Computed properties of GeMgSSe (R3m)

GeMgSSe was derived from PbSnSSe (R3m; itself made from PbS by substitution) by replacing Pb by Ge, then replacing Sn by Mg.

Method
We optimised the atoms and lattice with plane-wave PBEsol in our DFT code, keeping the symmetry. We then ran the hybrid HSE06@PBE (GPAW) on the result. For comparison we relaxed it with the machine-learned potential PET-OMat-S.

Computing times, on virtual CPUs of a shared Intel Xeon (Granite Rapids) server
Method | k-points | One run
PBEsol (our DFT code) | 9×9×9 | 44 s on 1 CPU
MS2 (VASP) | 9×9×9 | not given
HSE06@PBE (GPAW) | 5×5×5 | not given
PET-OMat-S | n/a | under 1 s on 1 CPU
One run is the wall time to compute the 4-atom cell from scratch, at fixed geometry with those k-points, plus any analysis of its bands, orbitals and charges, which differs between methods.

The HSE06@PBE k-mesh misses a band edge, which was reached by a step of 0.36 eV along the PBEsol bands. The formation energy's elemental references include the S8 molecule.

Properties
Band gap (eV): PBEsol gives 0.84, HSE06@PBE gives 1.40
Formation energy (eV/atom): PBEsol gives −0.770, PET-OMat-S gives −0.733
Volume per atom (Å³): PBEsol gives 19.94, PET-OMat-S gives 20.77
Bulk modulus (GPa): PET-OMat-S gives 55
Harmonic-mean electron mass (m_e): PBEsol gives 0.269
Harmonic-mean hole mass (m_e): PBEsol gives 0.95

In PBEsol the gap is indirect; the valence edge is mainly Se p, S p and Ge s; the conduction edge is mainly Ge p and Mg s.

Stability
At 0 K, PET-OMat-S finds no imaginary vibration in a supercell of 32 atoms.

Structure
data_GeMgSSe
_symmetry_space_group_name_H-M 'R3m'
_symmetry_Int_Tables_number 160
_cell_length_a 3.839
_cell_length_b 3.839
_cell_length_c 18.745
_cell_angle_alpha 90
_cell_angle_beta 90
_cell_angle_gamma 120
loop_
_atom_site_label
_atom_site_fract_x
_atom_site_fract_y
_atom_site_fract_z
S1 0 0 0.7446
Se1 0 0 0.2509
Mg1 0 0 0.0064
Ge1 0 0 0.4981

Mg has 3 S at 2.59 and 3 Se at 2.77 Å; Ge has 3 S at 2.75 and 3 Se at 2.74 Å.